Relaxed structures: GaAl3N4

In GaAl3N4, one Ga atom in 4 was replaced by B, Fe or In. All runs used one cell of 32 atoms, in which the atoms and the lattice relaxed.

B substituting for Ga in GaAl3N4 (P3m1), 1 in 4, relaxed in PBEsol (VASP):
{"group": "P3m1", "cell": {"a": 6.188, "c": 9.946}, "sites": [["Al", "1a", 0, 0, 0.749], ["Al", "1b", "1/3", "2/3", 0.5046], ["Al", "1b", "1/3", "2/3", 0.9952], ["Al", "3d", 0.3264, 0.1632, 0.0028], ["Al", "3d", 0.3288, 0.1644, 0.4953], ["Al", "3d", 0.5015, 0.003, 0.7495], ["B", "1a", 0, 0, 0.2542], ["Ga", "3d", 0.0029, 0.5015, 0.2509], ["N", "1a", 0, 0, 0.4186], ["N", "1a", 0, 0, 0.9365], ["N", "1b", "1/3", "2/3", 0.1831], ["N", "1b", "1/3", "2/3", 0.6949], ["N", "3d", 0.0017, 0.5008, 0.4452], ["N", "3d", 0.2929, 0.1464, 0.1954], ["N", "3d", 0.3309, 0.1654, 0.687], ["N", "3d", 0.5022, 0.0045, 0.9418]]}

Fe substituting for Ga in GaAl3N4 (P3m1), 1 in 4, spin-polarized, relaxed in PBEsol (VASP):
{"group": "P3m1", "cell": {"a": 6.261, "c": 10.085}, "sites": [["Al", "1a", 0, 0, 0.7489], ["Al", "1b", "1/3", "2/3", 0.5031], ["Al", "1b", "1/3", "2/3", 0.9962], ["Al", "3d", 0.333, 0.1665, 0.9961], ["Al", "3d", 0.3337, 0.1668, 0.5028], ["Al", "3d", 0.5, 0.0001, 0.7498], ["Fe", "1a", 0, 0, 0.2518], ["Ga", "3d", 0.0008, 0.5004, 0.251], ["N", "1a", 0, 0, 0.4473], ["N", "1a", 0, 0, 0.9374], ["N", "1b", "1/3", "2/3", 0.1847], ["N", "1b", "1/3", "2/3", 0.6914], ["N", "3d", 0, 0.5, 0.4455], ["N", "3d", 0.0002, 0.5001, 0.9383], ["N", "3d", 0.3339, 0.167, 0.6915], ["N", "3d", 0.3346, 0.1673, 0.1846]]}

In substituting for Ga in GaAl3N4 (P3m1), 1 in 4, relaxed in PBEsol (VASP):
{"group": "P3m1", "cell": {"a": 6.302, "c": 10.161}, "sites": [["Al", "1a", 0, 0, 0.7493], ["Al", "1b", "1/3", "2/3", 0.502], ["Al", "1b", "1/3", "2/3", 0.9965], ["Al", "3d", 0.0014, 0.5007, 0.7503], ["Al", "3d", 0.336, 0.168, 0.9929], ["Al", "3d", 0.3364, 0.1682, 0.5072], ["Ga", "3d", 0.5009, 0.0017, 0.2497], ["In", "1a", 0, 0, 0.2532], ["N", "1a", 0, 0, 0.4623], ["N", "1a", 0, 0, 0.9379], ["N", "1b", "1/3", "2/3", 0.1856], ["N", "1b", "1/3", "2/3", 0.6897], ["N", "3d", 0.0024, 0.5012, 0.9366], ["N", "3d", 0.3354, 0.1677, 0.6939], ["N", "3d", 0.3529, 0.1765, 0.1785], ["N", "3d", 0.5005, 0.0009, 0.4453]]}
